NbMo6 (R-3)

The starting structure is that of Mo (Im-3m), with 1/7 of the Mo replaced by Nb in one ordered arrangement.

The geometry is from r2SCAN (our DFT code, 500 eV cutoff) under symmetry constraints. Single-point runs followed with the hybrid HSE06 (our DFT code). Values from PBEsol (our DFT code) and the machine-learned potential MACE-MPA-0 follow a separate relaxation.

Computing times, on virtual CPUs of a shared AMD EPYC server
Method | k-points | One run
r2SCAN (our DFT code) | 14×14×14 | 2.9 min on 2 CPUs
r2SCAN (VASP) | 14×14×14 | not given
PBEsol (our DFT code) | 14×14×14 | 85 s on 2 CPUs
r2SCAN+SOC (our DFT code) | 14×14×14 | 96 s on 8 CPUs
HSE06 (our DFT code) | 13×13×13 | 2 min on 16 CPUs
HSE12s (our DFT code) | 13×13×13 | 2.2 min on 16 CPUs
MACE-MPA-0 | n/a | under 1 s on 1 CPU
One run is the wall time to compute the 7-atom cell from scratch, at fixed geometry with those k-points, plus any analysis of its bands, orbitals and charges, which differs between methods.

HSE06 tends to make a metal's bands too wide and its moments too large, so a GGA is often nearer to measurement. The density of states is a broadened average over interpolated bands, and can be 20% or more from the value at the Fermi level itself.

The crystal is trigonal (R-3). Its primitive cell in extended XYZ format, in Å:
7
Lattice="0 0 -2.7463 0 6.8468 -0.9154 5.9295 -3.4234 -0.9154" pbc="T T T"
Nb 0 0 0
Mo 4.223 1.452 -2.745
Mo 0.854 4.383 -2.748
Mo 3.369 3.915 -3.663
Mo 2.561 -0.492 -0.914
Mo 5.075 -0.96 -1.829
Mo 1.707 1.972 -1.832

At 0 K, PBEsol finds no imaginary vibration at the zone centre.

Property | r2SCAN | HSE06 | PBEsol | MACE-MPA-0
Formation energy (eV/atom) | −0.047 | n/a | −0.047 | −0.052
Volume per atom (Å³) | 15.93 | n/a | 15.60 | 16.02
Bulk modulus (GPa) | n/a | n/a | 266 | 304
Density of states at E_F (states/eV per atom) | 0.50 | 0.40 | 0.53 | n/a
Shear modulus (GPa) | n/a | n/a | 119 | 105
Debye temperature from elasticity (K) | n/a | n/a | 455 | 433
Highest phonon at Γ (cm⁻¹) | n/a | n/a | 249 | 238

It has no band gap in r2SCAN, and the states at the Fermi level are mainly Mo d. It has none in HSE06 or HSE12s either.